Computed properties of Ge2ZrHfO6 (Pmm2)

Ge2ZrHfO6 was modelled from Ge2ZrTiO6 (Pmm2; itself made from PbTiO3 by substitution) by replacing Ti by Hf.

Method
The DFT code relaxed the cell in PBEsol, with the DFT code's soft PAW datasets, plane waves to 420 eV, Gaussian smearing of 0.02 eV. That geometry also served for the hybrid HSEsol. A copy was also relaxed with the machine-learned potential SevenNet-0.

Computing times, on virtual CPUs of a shared Intel Xeon (Granite Rapids) server
Method | k-points | One run
PBEsol | 7×4×6 | 2.4 min on 1 CPU
r2SCAN | 7×4×6 | 2.9 min on 1 CPU
HSEsol | 4×2×4 | 3 min on 4 CPUs
SevenNet-0 | n/a | under 1 s on 1 CPU
One run is the wall time to compute the 10-atom cell from scratch, at fixed geometry with those k-points, plus any analysis of its bands, orbitals and charges, which differs between methods.

A machine-learned potential finds that this structure, once disturbed, distorts and gains at least 167 meV per atom.

Structure
{"space_group": "Pmm2 (No. 25)", "abc_angstrom": [3.992, 7.986, 4.291], "angles": [90, 90, 90], "sites": [["O", "2h", 0.5, 0.249, 0.5476], ["O", "1a", 0, 0, 0.5451], ["O", "1c", 0.5, 0, 0.9818], ["O", "1b", 0, 0.5, 0.5502], ["O", "1d", 0.5, 0.5, 0.9801], ["Hf", "1c", 0.5, 0, 0.4279], ["Ge", "2g", 0, 0.2493, 0.8076], ["Zr", "1d", 0.5, 0.5, 0.4243]]}

Hf has 6 O at 1.91 to 2.38 Å; Zr has 6 O at 1.91 to 2.39 Å; Ge has 4 O at 2.29 Å.

Properties
Property | Method and value
Band gap (eV) | PBEsol gives 1.39, HSEsol gives 2.25
Formation energy (eV/atom) | PBEsol gives −2.313, SevenNet-0 gives −2.323
Volume per atom (Å³) | PBEsol gives 13.68, SevenNet-0 gives 14.20
Harmonic-mean electron mass (m_e) | PBEsol gives 0.551

In PBEsol the gap is indirect; the valence edge is mainly O p and Ge s; the conduction edge is mainly Ge p.

Stability
At 0 K, SevenNet-0 finds it unstable, with imaginary vibration at the zone centre (down to 263i cm⁻¹).